Relaxed structures: Ti3W2Al11

A uniaxial stress strained Ti3W2Al11 along [110]. Positive strain is tensile. The atoms and the rest of the lattice relaxed, so that the only stress is the imposed one.

Ti3W2Al11 (P4mm), -0.8% uniaxial strain along [110], relaxed in PBEsol (VASP):
{"group": "Cmm2", "cell": {"a": 5.39, "b": 5.434, "c": 16.511}, "sites": [["Al", "2a", 0, 0, 0.3773], ["Al", "2a", 0, 0, 0.6257], ["Al", "2b", 0, 0.5, 0.1213], ["Al", "4c", 0.25, 0.25, 0.2511], ["Al", "4c", 0.25, 0.25, 0.5007], ["Al", "4c", 0.25, 0.25, 0.7499], ["Al", "4c", 0.25, 0.25, 0.9981], ["Ti", "2b", 0, 0.5, 0.38], ["Ti", "2b", 0, 0.5, 0.6217], ["Ti", "2b", 0, 0.5, 0.8748], ["W", "2a", 0, 0, 0.1268], ["W", "2a", 0, 0, 0.8728]]}

Ti3W2Al11 (P4mm), -1.6% uniaxial strain along [110], relaxed in PBEsol (VASP):
{"group": "Cmm2", "cell": {"a": 5.346, "b": 5.435, "c": 16.551}, "sites": [["Al", "2a", 0, 0, 0.3774], ["Al", "2a", 0, 0, 0.6255], ["Al", "2b", 0, 0.5, 0.1214], ["Al", "4c", 0.25, 0.25, 0.2513], ["Al", "4c", 0.25, 0.25, 0.5006], ["Al", "4c", 0.25, 0.25, 0.7498], ["Al", "4c", 0.25, 0.25, 0.9981], ["Ti", "2b", 0, 0.5, 0.3799], ["Ti", "2b", 0, 0.5, 0.6215], ["Ti", "2b", 0, 0.5, 0.875], ["W", "2a", 0, 0, 0.1271], ["W", "2a", 0, 0, 0.8726]]}

Ti3W2Al11 (P4mm), -2.4% uniaxial strain along [110], relaxed in PBEsol (VASP):
{"group": "Cmm2", "cell": {"a": 5.303, "b": 5.436, "c": 16.591}, "sites": [["Al", "2a", 0, 0, 0.3775], ["Al", "2a", 0, 0, 0.6254], ["Al", "2b", 0, 0.5, 0.1214], ["Al", "4c", 0.25, 0.25, 0.2514], ["Al", "4c", 0.25, 0.25, 0.5006], ["Al", "4c", 0.25, 0.25, 0.7497], ["Al", "4c", 0.25, 0.25, 0.9982], ["Ti", "2b", 0, 0.5, 0.3798], ["Ti", "2b", 0, 0.5, 0.6214], ["Ti", "2b", 0, 0.5, 0.8751], ["W", "2a", 0, 0, 0.1273], ["W", "2a", 0, 0, 0.8724]]}

Ti3W2Al11 (P4mm), -2.4% uniaxial strain along [110], other dimensions held, relaxed in PBEsol (VASP):
{"group": "Cmm2", "cell": {"a": 5.303, "b": 5.433, "c": 16.469}, "sites": [["Al", "2a", 0, 0, 0.3774], ["Al", "2a", 0, 0, 0.6254], ["Al", "2b", 0, 0.5, 0.1216], ["Al", "4c", 0.25, 0.25, 0.2516], ["Al", "4c", 0.25, 0.25, 0.5006], ["Al", "4c", 0.25, 0.25, 0.7495], ["Al", "4c", 0.25, 0.25, 0.9982], ["Ti", "2b", 0, 0.5, 0.3799], ["Ti", "2b", 0, 0.5, 0.6215], ["Ti", "2b", 0, 0.5, 0.8748], ["W", "2a", 0, 0, 0.1271], ["W", "2a", 0, 0, 0.8726]]}
